Relaxed structures: Hf2TiTaN

In Hf2TiTaN, every Ta atom was replaced by V or Nb. Each began in the structure of Hf2TiTaN, and the atoms and the lattice relaxed within its symmetry.

Hf2TiTaN (P4/mmm), relaxed in MS-PBEl (VASP):
{"group": "P4/mmm", "cell": {"a": 4.458, "c": 4.11}, "sites": [["Hf", "2e", 0, 0.5, 0.5], ["N", "1b", 0, 0, 0.5], ["Ta", "1c", 0.5, 0.5, 0], ["Ti", "1a", 0, 0, 0]]}

Hf2TiVN (P4/mmm), unstable to distortion according to a learned potential, relaxed in MS-PBEl (VASP):
{"group": "P4/mmm", "cell": {"a": 4.409, "c": 4.069}, "sites": [["Hf", "2e", 0, 0.5, 0.5], ["N", "1b", 0, 0, 0.5], ["Ti", "1a", 0, 0, 0], ["V", "1c", 0.5, 0.5, 0]]}

Hf2TiVN (P4/mmm), unstable to distortion according to a learned potential, relaxed in HSE06 (our DFT code):
{"group": "P4/mmm", "cell": {"a": 4.434, "c": 4.031}, "sites": [["Hf", "2e", 0, 0.5, 0.5], ["N", "1b", 0, 0, 0.5], ["Ti", "1a", 0, 0, 0], ["V", "1c", 0.5, 0.5, 0]]}

Hf2TiNbN (P4/mmm), relaxed in r2SCAN (our DFT code):
{"group": "P4/mmm", "cell": {"a": 4.494, "c": 4.088}, "sites": [["Hf", "2e", 0, 0.5, 0.5], ["N", "1b", 0, 0, 0.5], ["Nb", "1c", 0.5, 0.5, 0], ["Ti", "1a", 0, 0, 0]]}

Hf2TiNbN (P4/mmm), relaxed in MS-PBEl (VASP):
{"group": "P4/mmm", "cell": {"a": 4.476, "c": 4.097}, "sites": [["Hf", "2e", 0, 0.5, 0.5], ["N", "1b", 0, 0, 0.5], ["Nb", "1c", 0.5, 0.5, 0], ["Ti", "1a", 0, 0, 0]]}

Hf2TiNbN (P4/mmm), relaxed in HSE06 (our DFT code):
{"group": "P4/mmm", "cell": {"a": 4.504, "c": 4.064}, "sites": [["Hf", "2e", 0, 0.5, 0.5], ["N", "1b", 0, 0, 0.5], ["Nb", "1c", 0.5, 0.5, 0], ["Ti", "1a", 0, 0, 0]]}

Hf2TiVN (P4/mmm), held on the lattice of Hf2TiTaN, spin-polarized, relaxed in PBEsol (our DFT code):
{"group": "P4/mmm", "cell": {"a": 4.445, "c": 4.067}, "sites": [["Hf", "2e", 0, 0.5, 0.5], ["N", "1b", 0, 0, 0.5], ["Ti", "1a", 0, 0, 0], ["V", "1c", 0.5, 0.5, 0]]}

Hf2TiVN (P4/mmm), held on the lattice of Hf2TiTaN, spin-polarized, relaxed in MS-PBEl (VASP):
{"group": "P4/mmm", "cell": {"a": 4.458, "c": 4.11}, "sites": [["Hf", "2e", 0, 0.5, 0.5], ["N", "1b", 0, 0, 0.5], ["Ti", "1a", 0, 0, 0], ["V", "1c", 0.5, 0.5, 0]]}

Hf2TiVN (P4/mmm), held on the lattice of Hf2TiTaN, spin-polarized, relaxed in HSE06 (our DFT code) (doubtful):
{"group": "P4/mmm", "cell": {"a": 4.488, "c": 4.091}, "sites": [["Hf", "2e", 0, 0.5, 0.5], ["N", "1b", 0, 0, 0.5], ["Ti", "1a", 0, 0, 0], ["V", "1c", 0.5, 0.5, 0]]}
